Relaxed structures: TaNbW2S8

In TaNbW2S8, one W atom in 4 (site 2 of 2) was replaced by Sc, Mo or Bi. All runs used one cell of 24 atoms, in which the atoms and the lattice relaxed.

TaNbW2S8 (P1), relaxed in PBE+D3(BJ):
24
Lattice="0.0006 6.4627 0.0001 1.1638 -3.2313 -5.4873 -11.1221 -1.6167 -5.234" pbc="T T T"
W -7.221 -3.232 -9.201
W -7.22 -0.001 -9.201
S -8.923 -1.616 -8.613
S -8.923 1.615 -8.613
S -5.902 -1.617 -7.974
S -5.902 1.615 -7.974
Nb -7.812 -1.617 -6.412
Nb -7.812 1.615 -6.412
S -9.551 -0.001 -5.822
S -9.551 3.231 -5.822
S -3.491 -1.616 -5.549
S -3.491 1.616 -5.549
S -6.465 -0.001 -5.167
S -6.465 3.231 -5.167
S -0.412 -1.616 -4.895
S -0.412 1.615 -4.895
Ta -2.147 0 -4.302
Ta -2.147 3.231 -4.302
S -4.06 0 -2.752
S -4.06 3.231 -2.752
S -1.029 0 -2.111
S -1.029 3.231 -2.111
W -2.735 1.615 -1.529
W -2.735 4.847 -1.529

Sc substituting for W (site 2 of 2) in TaNbW2S8 (P1), 1 in 4, relaxed in PBE+D3(BJ):
24
Lattice="0.0007 6.5558 0 1.1907 -3.2778 -5.5506 -11.1214 -1.6402 -5.2398" pbc="T T T"
W -7.2 -3.278 -9.268
W -7.194 -0.002 -9.269
S -8.888 -1.636 -8.675
S -8.888 1.634 -8.678
S -5.896 -1.641 -8.034
S -5.898 1.638 -8.033
Nb -7.799 -1.642 -6.448
Nb -7.805 1.639 -6.449
S -9.528 -0.002 -5.847
S -9.529 3.278 -5.843
S -3.403 1.639 -5.608
S -3.516 -1.639 -5.529
S -6.476 0.003 -5.191
S -6.472 3.272 -5.191
S -0.446 1.639 -4.975
S -0.374 -1.639 -4.852
Ta -2.143 -0.069 -4.272
Ta -2.143 3.346 -4.272
S -4.087 -0.058 -2.806
S -4.086 3.336 -2.806
S -0.973 -0.06 -2.14
S -0.973 3.338 -2.14
W -2.713 4.917 -1.627
Sc -2.729 1.639 -1.53

Mo substituting for W (site 2 of 2) in TaNbW2S8 (P1), 1 in 4, relaxed in PBE+D3(BJ):
24
Lattice="0.0006 6.4639 0.0002 1.1641 -3.232 -5.4868 -11.1135 -1.6171 -5.2311" pbc="T T T"
W -7.214 -3.232 -9.198
W -7.214 0 -9.198
S -8.916 -1.616 -8.611
S -8.916 1.616 -8.611
S -5.895 -1.617 -7.971
S -5.894 1.615 -7.971
Nb -7.805 -1.617 -6.41
Nb -7.805 1.616 -6.41
S -9.545 0 -5.82
S -9.544 3.232 -5.82
S -3.488 -1.617 -5.545
S -3.482 1.615 -5.548
S -6.459 0 -5.165
S -6.458 3.232 -5.165
S -0.411 -1.617 -4.892
S -0.415 1.615 -4.897
Ta -2.146 -0.007 -4.297
Ta -2.145 3.237 -4.297
S -4.057 -0.003 -2.751
S -4.057 3.234 -2.751
S -1.028 -0.003 -2.11
S -1.028 3.233 -2.11
Mo -2.733 1.615 -1.53
W -2.732 4.847 -1.536

Bi substituting for W (site 2 of 2) in TaNbW2S8 (P1), 1 in 4, relaxed in PBE+D3(BJ):
24
Lattice="0.0003 6.6638 0.0003 1.1964 -3.3321 -5.6118 -11.1089 -1.6669 -5.2841" pbc="T T T"
W -7.184 -3.333 -9.363
W -7.174 -0.002 -9.361
S -8.853 -1.662 -8.758
S -8.857 1.66 -8.763
S -5.89 -1.67 -8.126
S -5.9 1.667 -8.125
Nb -7.787 -1.668 -6.513
Nb -7.797 1.665 -6.515
S -9.508 -0.004 -5.896
S -9.5 3.333 -5.888
S -3.397 1.667 -5.649
S -3.592 -1.665 -5.471
S -6.484 0.004 -5.251
S -6.478 3.325 -5.252
S -0.446 1.666 -5.019
S -0.338 -1.666 -4.77
Ta -2.138 -0.07 -4.322
Ta -2.138 3.403 -4.321
S -4.109 -0.169 -2.895
S -4.109 3.501 -2.894
S -0.916 -0.173 -2.217
S -0.916 3.505 -2.216
W -2.711 4.998 -1.629
Bi -2.723 1.666 -1.535
